Relaxed structures: BeCd3Zn2Te6

One point defect at a time was put into BeCd3Zn2Te6: Zn vacancy (site 1 of 2); Te vacancy (site 4 of 6). The perfect cell has 24 atoms. Its lattice was held, and the atoms relaxed.

A neutral Zn vacancy (site 1 of 2) in BeCd3Zn2Te6 (P1), 24-atom cell, relaxed in r2SCAN:
23
Lattice="-0.0029 -4.3822 -7.2711 0.0015 -4.3822 7.2711 -11.5386 2.1893 -0.0035" pbc="T T T"
Cd -10.09 -4.292 -3.744
Cd -2.673 -4.384 -3.638
Be -6.54 -2.178 -3.642
Te -5.395 -4.359 -2.84
Te -1.209 -6.585 -2.662
Te -1.206 -2.187 -2.662
Te -8.693 -2.192 -2.53
Zn -9.015 -6.581 0.033
Zn -1.175 -6.6 -0.013
Cd -5.253 -4.298 0.018
Zn -1.155 -2.193 -0.009
Cd -5.254 -0.075 0.017
Te -10.188 -4.317 0.733
Te -10.17 -0.087 0.736
Te -2.475 -4.387 0.779
Te -2.479 -0.02 0.803
Te -6.563 -6.567 1.148
Te -6.678 -2.182 1.211
Cd -10.086 -4.469 3.525
Cd -2.677 -4.385 3.602
Be -6.457 -2.176 3.647
Te -5.391 -4.384 4.429
Te -8.728 -2.192 4.63

A neutral Zn vacancy (site 1 of 2) in BeCd3Zn2Te6 (P1), 24-atom cell, relaxed in PBEsol:
23
Lattice="-0.0035 -4.3389 -7.2008 0 -4.3389 7.2008 -11.4222 2.1648 -0.0028" pbc="T T T"
Cd -9.985 -4.245 -3.721
Cd -2.651 -4.34 -3.601
Be -6.473 -2.158 -3.596
Te -5.355 -4.319 -2.816
Te -1.192 -6.52 -2.639
Te -1.187 -2.165 -2.638
Te -8.614 -2.172 -2.466
Zn -8.936 -6.518 0.045
Zn -1.152 -6.529 -0.002
Cd -5.214 -4.25 0.019
Zn -1.122 -2.177 0.001
Cd -5.201 -0.086 0.024
Te -10.048 -4.226 0.709
Te -10.022 -0.142 0.711
Te -2.462 -4.339 0.77
Te -2.448 -0.023 0.795
Te -6.499 -6.506 1.143
Te -6.672 -2.163 1.18
Cd -9.982 -4.433 3.48
Cd -2.657 -4.341 3.569
Be -6.398 -2.158 3.606
Te -5.351 -4.341 4.386
Te -8.648 -2.172 4.587

A neutral Te vacancy (site 4 of 6) in BeCd3Zn2Te6 (P1), 24-atom cell, relaxed in r2SCAN:
23
Lattice="-0.0029 -4.3822 -7.2711 0.0015 -4.3822 7.2711 -11.5386 2.1893 -0.0035" pbc="T T T"
Be -6.415 -2.176 -3.787
Cd -10.136 -4.419 -3.697
Cd -2.624 -4.39 -3.707
Te -5.331 -4.347 -2.839
Te -8.674 -2.187 -2.796
Te -1.203 -6.58 -2.664
Te -1.215 -2.182 -2.66
Zn -9.298 -2.207 -0.277
Zn -1.318 -6.578 -0.025
Zn -1.228 -2.182 0.002
Zn -8.753 -6.56 0.062
Cd -5.413 -0.793 0.143
Cd -5.425 -3.665 0.151
Te -10.229 -4.407 0.744
Te -2.539 -4.352 0.745
Te -10.167 0.017 0.75
Te -2.547 -0.025 0.756
Te -6.327 -6.554 1.032
Cd -2.635 -4.372 3.552
Cd -10.152 -4.345 3.57
Be -6.316 -2.186 4.281
Te -5.33 -4.407 4.444
Te -8.668 -2.194 4.639

A neutral Te vacancy (site 4 of 6) in BeCd3Zn2Te6 (P1), 24-atom cell, relaxed in PBEsol:
23
Lattice="-0.0035 -4.3389 -7.2008 0 -4.3389 7.2008 -11.4222 2.1648 -0.0028" pbc="T T T"
Be -6.333 -2.168 -3.755
Cd -10.031 -4.375 -3.655
Cd -2.594 -4.346 -3.676
Te -5.276 -4.295 -2.807
Te -8.566 -2.171 -2.776
Te -1.195 -6.516 -2.637
Te -1.199 -2.164 -2.633
Zn -9.087 -2.193 -0.242
Zn -1.316 -6.507 -0.015
Zn -1.217 -2.171 0.01
Zn -8.682 -6.505 0.077
Cd -5.413 -3.61 0.129
Cd -5.404 -0.728 0.131
Te -10.13 -4.363 0.74
Te -2.562 -4.305 0.732
Te -10.064 0 0.749
Te -2.551 -0.032 0.74
Te -6.251 -6.499 1.005
Cd -10.043 -4.312 3.538
Cd -2.605 -4.333 3.516
Be -6.253 -2.168 4.227
Te -5.279 -4.382 4.399
Te -8.588 -2.178 4.605
